Tetragonal Co2CuAl from first principles

Co2CuAl was derived from Co2PtAl (Pmmm; itself made from CoPt by substitution) by replacing Pt by Cu.

Method
Structure relaxed by PBEsol in the program VASP. Relaxed separately: the machine-learned potential PET-OMat-S.

Computing times, on virtual CPUs of a shared server
Method | k-points | One run
PBEsol (VASP) | 14×10×7 | 3.7 min on 1 CPU
r2SCAN+rVV10 (VASP) | 14×10×7 | 9.8 min on 4 CPUs
PET-OMat-S | n/a | under 1 s on 1 CPU
One run is the wall time to compute the 4-atom cell from scratch, at fixed geometry with those k-points, plus any analysis of its bands, orbitals and charges, which differs between methods.

The cell's proportions changed by 37% as it relaxed. The plasma energy is the unscreened one, from the bands' slopes on the Fermi surface, which was sampled on a fine grid of its own, and not on the k-mesh. It is not the plasmon's energy, which is shifted by transitions between bands. Among metals that have been measured, Drude fits to optical data mostly come within 10% of such values for simple and noble metals. They are up to about 40% lower for transition metals and their compounds, and lower still for strongly correlated ones. The mean over directions is a root mean square. Bulk Co2CuAl was computed with parallel spins. At its relaxed geometry under PBEsol, the lower of two antiparallel starts ends within 15 meV per magnetic atom, so the true order is left open.

Structure
data_Co2CuAl
_symmetry_space_group_name_H-M 'P4/mmm'
_symmetry_Int_Tables_number 123
_cell_length_a 2.83
_cell_length_b 2.83
_cell_length_c 5.525
_cell_angle_alpha 90
_cell_angle_beta 90
_cell_angle_gamma 90
loop_
_atom_site_label
_atom_site_fract_x
_atom_site_fract_y
_atom_site_fract_z
Al1 0.5 0.5 0.5
Co1 0 0 0.2478
Cu1 0.5 0.5 0

Properties
Property | Method and value
Formation energy (eV/atom) | PBEsol gives −0.126, PET-OMat-S gives −0.118
Spin moment per atom (μB) | PBEsol gives 0.31
Volume per atom (Å³) | PBEsol gives 11.06, PET-OMat-S gives 11.44
Drude plasma energy (mean over directions), in eV | PBEsol gives 4.26

It has no band gap in PBEsol, and the states at the Fermi level are mainly Co d. r2SCAN+rVV10 in the program VASP disagrees on the spin moment per atom, giving 0.54 μB. The force field EAM disagrees on the volume per atom, giving 12.38 Å³.

Stability
At 0 K, PET-OMat-S finds it unstable, with imaginary vibration in a supercell of 16 atoms (down to 43i cm⁻¹).